BaPd2Ga (Pmmn)

The starting structure is a calculated one from the Alexandria database (agm005703092).

Our DFT code relaxed the cell in r2SCAN, with our DFT code's soft PAW datasets, plane waves to 500 eV, Gaussian smearing of 0.1 eV. A copy was also relaxed with the hybrid HSE06 (our DFT code) and PBEsol (our DFT code).

Computing times, on virtual CPUs of a shared AMD EPYC server
Method | k-points | One run
r2SCAN (our DFT code) | 9×6×6 | 2.3 min on 1 CPU
r2SCAN (VASP) | 9×6×6 | not given
PBEsol (our DFT code) | 9×6×6 | 86 s on 1 CPU
r2SCAN+SOC (our DFT code) | 9×6×6 | 1.9 min on 4 CPUs
TM (VASP) | 9×6×6 | not given
HSE06 (our DFT code) | 7×5×5 | 2.1 min on 6 CPUs
One run is the wall time to compute the 8-atom cell from scratch, at fixed geometry with those k-points, plus any analysis of its bands, orbitals and charges, which differs between methods.

HSE06 tends to make a metal's bands too wide and its moments too large, so a GGA is often nearer to measurement. The density of states is a broadened average over interpolated bands, and can be 20% or more from the value at the Fermi level itself.

Formation energy (eV/atom): r2SCAN gives −0.738, HSE06 gives −0.838, PBEsol gives −0.681
Volume per atom (Å³): r2SCAN gives 23.66, HSE06 gives 23.83, PBEsol gives 22.89
Bulk modulus (GPa): PBEsol gives 56
Density of states at E_F (states/eV per atom): r2SCAN gives 0.34, HSE06 gives 0.31, PBEsol gives 0.37
Shear modulus (GPa): PBEsol gives 20
Debye temperature from elasticity (K): PBEsol gives 192

It has no band gap in r2SCAN. It has none in HSE06 either.

At 0 K, PBEsol finds no imaginary vibration at the zone centre.

The crystal is orthorhombic (Pmmn). Its primitive cell in JSON:
{"lattice_angstrom": [[4.3658, 0.0, 0.0], [0.0, 7.0345, 0.0], [0.0, 0.0, 6.1635]], "species": ["Ga", "Ga", "Pd", "Pd", "Pd", "Pd", "Ba", "Ba"], "fractional": [[0.5, 0.0, 0.3807], [0.0, 0.5, 0.6193], [0.5, 0.3058, 0.6243], [0.0, 0.1942, 0.3757], [0.5, 0.6942, 0.6243], [0.0, 0.8058, 0.3757], [0.5, 0.5, 0.1403], [0.0, 0.0, 0.8597]]}